Relaxed structures: W2C

In W2C, one W atom in 18 was replaced by Ti, Cr or Mo. All runs used one cell of 27 atoms, in which the atoms and the lattice relaxed.

W2C (P-31m), relaxed in r2SCAN+rVV10:
{"group": "P-31m", "cell": {"a": 5.214, "c": 4.738}, "sites": [["C", "1a", 0, 0, 0], ["C", "2d", "1/3", "2/3", 0.5], ["W", "6k", 0, 0.3329, 0.2467]]}

W2C (P-31m), relaxed in HSE06:
{"group": "P-31m", "cell": {"a": 5.201, "c": 4.737}, "sites": [["C", "1a", 0, 0, 0], ["C", "2d", "1/3", "2/3", 0.5], ["W", "6k", 0, 0.3317, 0.248]]}

Ti substituting for W in W2C (P-31m), 1 in 18, relaxed in r2SCAN:
27
Lattice="-2.6064 -4.519 4.7519 5.2219 0 4.7569 -2.6064 4.519 4.7519" pbc="T T T"
W -1.747 -3.013 3.593
W 0.891 -1.533 3.599
W -1.723 0 3.574
W 3.485 0 3.556
W 0.891 1.533 3.599
W -1.747 3.013 3.593
C 0.02 0 4.73
C 5.211 0 4.762
W -0.867 -1.491 5.936
W 1.732 0 5.936
W -0.867 1.491 5.936
C -0.003 -3.01 7.116
C -2.613 -1.511 7.132
C 2.617 -1.507 7.147
C -2.613 1.511 7.132
C 2.617 1.507 7.147
C -0.003 3.01 7.116
W 0.871 -1.516 8.339
W -1.718 0 8.321
W 0.871 1.516 8.339
C 0.007 0 9.511
W 1.729 -3.002 10.668
W -0.861 -1.525 10.672
Ti -3.446 0 10.659
W 1.735 0 10.697
W -0.861 1.525 10.672
W 1.729 3.002 10.668

Ti substituting for W in W2C (P-31m), 1 in 18, relaxed in PBEsol:
27
Lattice="-2.595 -4.4973 4.742 5.1961 0 4.7454 -2.595 4.4973 4.742" pbc="T T T"
W 3.466 0 3.55
W -1.738 -3 3.584
W 0.884 -1.521 3.586
W -1.717 0 3.567
W 0.884 1.521 3.586
W -1.738 3 3.584
C 0.016 0 4.724
C 5.189 0 4.752
W -0.864 -1.486 5.922
W 1.725 0 5.922
W -0.864 1.486 5.922
C -0.004 -2.998 7.1
C -2.601 -1.503 7.116
C 2.603 -1.5 7.129
C -2.601 1.503 7.116
C 2.603 1.5 7.129
C -0.004 2.998 7.1
W 0.865 -1.508 8.319
W -1.711 0 8.3
W 0.865 1.508 8.319
C 0.004 0 9.489
W 1.721 -2.99 10.647
Ti -3.437 0 10.641
W 1.721 2.99 10.647
W -0.86 -1.514 10.652
W 1.726 0 10.671
W -0.86 1.514 10.652

Ti substituting for W in W2C (P-31m), 1 in 18, relaxed in r2SCAN+rVV10:
27
Lattice="-2.6015 -4.5096 4.7432 5.211 0 4.7476 -2.6015 4.5096 4.7432" pbc="T T T"
W -1.743 -3.007 3.587
W 0.889 -1.528 3.591
W -1.721 0 3.569
W 3.478 0 3.55
W 0.889 1.528 3.591
W -1.743 3.007 3.587
C 0.019 0 4.722
C 5.201 0 4.754
W -0.865 -1.488 5.924
W 1.729 0 5.924
W -0.865 1.488 5.924
C -0.003 -3.004 7.102
C -2.608 -1.507 7.119
C 2.611 -1.504 7.133
C -2.608 1.507 7.119
C 2.611 1.504 7.133
C -0.003 3.004 7.102
W 0.869 -1.512 8.323
W -1.716 0 8.306
W 0.869 1.512 8.323
C 0.006 0 9.493
W 1.725 -2.996 10.648
Ti -3.441 0 10.639
W 1.725 2.996 10.648
W -0.86 -1.521 10.653
W 1.732 0 10.675
W -0.86 1.521 10.653

Ti substituting for W in W2C (P-31m), 1 in 18, relaxed in HSE06:
27
Lattice="-2.5955 -4.4994 4.7392 5.1993 0 4.7437 -2.5955 4.4994 4.7392" pbc="T T T"
W 3.474 0 3.546
W -1.742 -3.001 3.583
W 0.886 -1.521 3.585
W -1.713 0 3.558
W 0.886 1.521 3.585
W -1.742 3.001 3.583
C 0.018 0 4.718
C 5.19 0 4.753
W -0.864 -1.483 5.921
W 1.72 0 5.923
W -0.864 1.483 5.921
C -0.002 -2.998 7.094
C -2.602 -1.503 7.115
C 2.605 -1.502 7.126
C -2.602 1.503 7.115
C 2.605 1.502 7.126
C -0.002 2.998 7.094
W 0.866 -1.511 8.313
W -1.713 0 8.301
W 0.866 1.511 8.313
C 0.007 0 9.481
W 1.723 -2.989 10.644
W -0.856 -1.518 10.642
Ti -3.43 0 10.631
W -0.856 1.518 10.642
W 1.723 2.989 10.644
W 1.724 0 10.672

Cr substituting for W in W2C (P-31m), 1 in 18, relaxed in r2SCAN:
27
Lattice="-2.6149 -4.5119 4.7377 5.188 0 4.7145 -2.6149 4.5119 4.7377" pbc="T T T"
C 0.063 0 0.067
W 3.458 0 3.535
W -1.738 -3.03 3.591
W 0.865 -1.512 3.565
W -1.739 0 3.562
W 0.865 1.512 3.565
W -1.738 3.03 3.591
C -0.012 0 4.727
W -0.881 -1.522 5.893
W 1.7 0 5.909
W -0.881 1.522 5.893
C -0.054 -3.055 7.051
C -2.623 -1.511 7.092
C 2.579 -1.519 7.1
C -2.623 1.511 7.092
C 2.579 1.519 7.1
C -0.054 3.055 7.051
W 0.835 -1.521 8.29
W -1.747 0 8.272
W 0.835 1.521 8.29
C -0.031 0 9.454
W 1.7 -3.021 10.619
W -0.909 -1.499 10.631
W 1.705 0 10.605
W -0.909 1.499 10.631
W 1.7 3.021 10.619
Cr -3.491 0 10.674

Cr substituting for W in W2C (P-31m), 1 in 18, relaxed in PBEsol:
27
Lattice="-2.6025 -4.4902 4.7304 5.1621 0 4.7065 -2.6025 4.4902 4.7304" pbc="T T T"
C 0.064 0 0.063
W 3.449 0 3.53
W -1.729 -3.014 3.583
W 0.859 -1.498 3.554
W -1.73 0 3.554
W 0.859 1.498 3.554
W -1.729 3.014 3.583
C -0.014 0 4.722
W -0.877 -1.512 5.885
W 1.695 0 5.899
W -0.877 1.512 5.885
C -0.052 -3.041 7.04
C -0.052 3.041 7.04
C -2.611 -1.503 7.083
C 2.566 -1.512 7.087
C -2.611 1.503 7.083
C 2.566 1.512 7.087
W 0.828 -1.512 8.272
W -1.74 0 8.259
W 0.828 1.512 8.272
C -0.031 0 9.437
W 1.693 -3.007 10.606
W -0.903 -1.489 10.616
W 1.694 0 10.591
W -0.903 1.489 10.616
W 1.693 3.007 10.606
Cr -3.492 0 10.667

Cr substituting for W in W2C (P-31m), 1 in 18, relaxed in r2SCAN+rVV10:
27
Lattice="-2.6098 -4.503 4.7289 5.1772 0 4.7053 -2.6098 4.503 4.7289" pbc="T T T"
C 0.064 0 0.068
W 3.451 0 3.531
W -1.734 -3.024 3.585
W 0.864 -1.508 3.558
W -1.736 0 3.556
W 0.864 1.508 3.558
W -1.734 3.024 3.585
C -0.012 0 4.719
W -0.88 -1.518 5.882
W 1.698 0 5.897
W -0.88 1.518 5.882
C -0.054 -3.05 7.036
C -0.054 3.05 7.036
C -2.619 -1.508 7.08
C 2.573 -1.517 7.086
C -2.619 1.508 7.08
C 2.573 1.517 7.086
W 0.832 -1.518 8.274
W -1.746 0 8.258
W 0.832 1.518 8.274
C -0.031 0 9.435
W 1.695 -3.015 10.599
W -0.907 -1.496 10.611
W 1.701 0 10.584
W -0.907 1.496 10.611
W 1.695 3.015 10.599
Cr -3.482 0 10.65

Cr substituting for W in W2C (P-31m), 1 in 18, relaxed in HSE06:
27
Lattice="-2.606 -4.4937 4.7208 5.1669 0 4.6958 -2.606 4.4937 4.7208" pbc="T T T"
C 0.062 0 0.078
W 0.854 -1.497 3.545
W -1.725 0 3.548
W 3.434 0 3.526
W 0.854 1.497 3.545
W -1.729 -3.023 3.583
W -1.729 3.023 3.583
C -0.011 0 4.719
W -0.878 -1.51 5.88
W 1.687 0 5.903
W -0.878 1.51 5.88
C -0.061 -3.06 7.014
C -0.061 3.06 7.014
C -2.621 -1.507 7.065
C 2.566 -1.517 7.079
C -2.621 1.507 7.065
C 2.566 1.517 7.079
W -1.728 0 8.223
W 0.826 -1.525 8.253
W 0.826 1.525 8.253
C -0.035 0 9.406
W 1.685 -3.01 10.58
W -0.899 -1.485 10.598
Cr -3.438 0 10.623
W 1.683 0 10.564
W -0.899 1.485 10.598
W 1.685 3.01 10.58

Mo substituting for W in W2C (P-31m), 1 in 18, relaxed in r2SCAN:
27
Lattice="-2.6094 -4.5261 4.7457 5.2235 0 4.7482 -2.6094 4.5261 4.7457" pbc="T T T"
W -1.743 -3.022 3.569
W 0.873 -1.526 3.588
W -1.73 0 3.571
W 3.473 0 3.566
W 0.873 1.526 3.588
W -1.743 3.022 3.569
C 0.005 0 4.743
W -0.864 -1.512 5.916
W 1.74 0 5.919
W -0.864 1.512 5.916
C -0.004 -3.011 7.124
C -2.607 -1.513 7.114
C 2.615 -1.507 7.121
C -2.607 1.513 7.114
C 2.615 1.507 7.121
C -0.004 3.011 7.124
W 0.875 -1.499 8.328
W -1.716 0 8.303
W 0.875 1.499 8.328
C -0.003 0 9.51
W 1.749 -3.024 10.659
W -0.872 -1.512 10.669
Mo -3.493 0 10.668
W 1.742 0 10.667
W -0.872 1.512 10.669
W 1.749 3.024 10.659
C 0.001 0 14.228

Mo substituting for W in W2C (P-31m), 1 in 18, relaxed in PBEsol:
27
Lattice="-2.5973 -4.5033 4.7396 5.1965 0 4.7407 -2.5973 4.5033 4.7396" pbc="T T T"
W -1.735 -3.008 3.565
W 0.867 -1.512 3.577
W -1.722 0 3.564
W 3.459 0 3.561
W 0.867 1.512 3.577
W -1.735 3.008 3.565
C 0.003 0 4.738
W -0.86 -1.502 5.911
W 1.728 0 5.913
W -0.86 1.502 5.911
C -0.004 -2.999 7.112
C -2.596 -1.504 7.106
C 2.6 -1.501 7.11
C -2.596 1.504 7.106
C 2.6 1.501 7.11
C -0.004 2.999 7.112
W 0.868 -1.492 8.313
W -1.713 0 8.292
W 0.868 1.492 8.313
C -0.004 0 9.491
W 1.738 -3.009 10.647
W 1.738 3.009 10.647
W -0.867 -1.501 10.655
Mo -3.477 0 10.658
W 1.73 0 10.653
W -0.867 1.501 10.655
C 0.001 0 14.214

Mo substituting for W in W2C (P-31m), 1 in 18, relaxed in r2SCAN+rVV10:
27
Lattice="-2.6043 -4.5166 4.7378 5.2127 0 4.7401 -2.6043 4.5166 4.7378" pbc="T T T"
W -1.739 -3.015 3.564
W 0.872 -1.522 3.582
W -1.728 0 3.566
W 3.465 0 3.561
W 0.872 1.522 3.582
W -1.739 3.015 3.564
C 0.005 0 4.736
W -0.863 -1.508 5.906
W 1.737 0 5.908
W -0.863 1.508 5.906
C -0.004 -3.005 7.112
C -2.602 -1.509 7.103
C 2.609 -1.504 7.109
C -2.602 1.509 7.103
C 2.609 1.504 7.109
C -0.004 3.005 7.112
W 0.873 -1.496 8.315
W -1.715 0 8.29
W 0.873 1.496 8.315
C -0.003 0 9.493
W 1.745 -3.017 10.641
Mo -3.485 0 10.65
W 1.739 0 10.648
W 1.745 3.017 10.641
W -0.87 -1.508 10.651
W -0.87 1.508 10.651
C 0.001 0 14.205

Mo substituting for W in W2C (P-31m), 1 in 18, relaxed in HSE06:
27
Lattice="-2.5982 -4.505 4.736 5.1987 0 4.7373 -2.5982 4.505 4.736" pbc="T T T"
W -1.737 -3.013 3.557
W 0.865 -1.513 3.574
W -1.718 0 3.56
W 3.462 0 3.553
W 0.865 1.513 3.574
W -1.737 3.013 3.557
C 0.004 0 4.735
W -0.859 -1.503 5.907
W 1.726 0 5.911
W -0.859 1.503 5.907
C -0.006 -3 7.107
C -2.595 -1.506 7.099
C 2.601 -1.5 7.105
C -2.595 1.506 7.099
C 2.601 1.5 7.105
C -0.006 3 7.107
W 0.866 -1.487 8.305
W -1.705 0 8.281
W 0.866 1.487 8.305
C -0.005 0 9.488
W 1.743 -3.016 10.642
W 1.728 0 10.649
W 1.743 3.016 10.642
W -0.866 -1.498 10.653
Mo -3.485 0 10.654
W -0.866 1.498 10.653
C 0.002 0 14.199
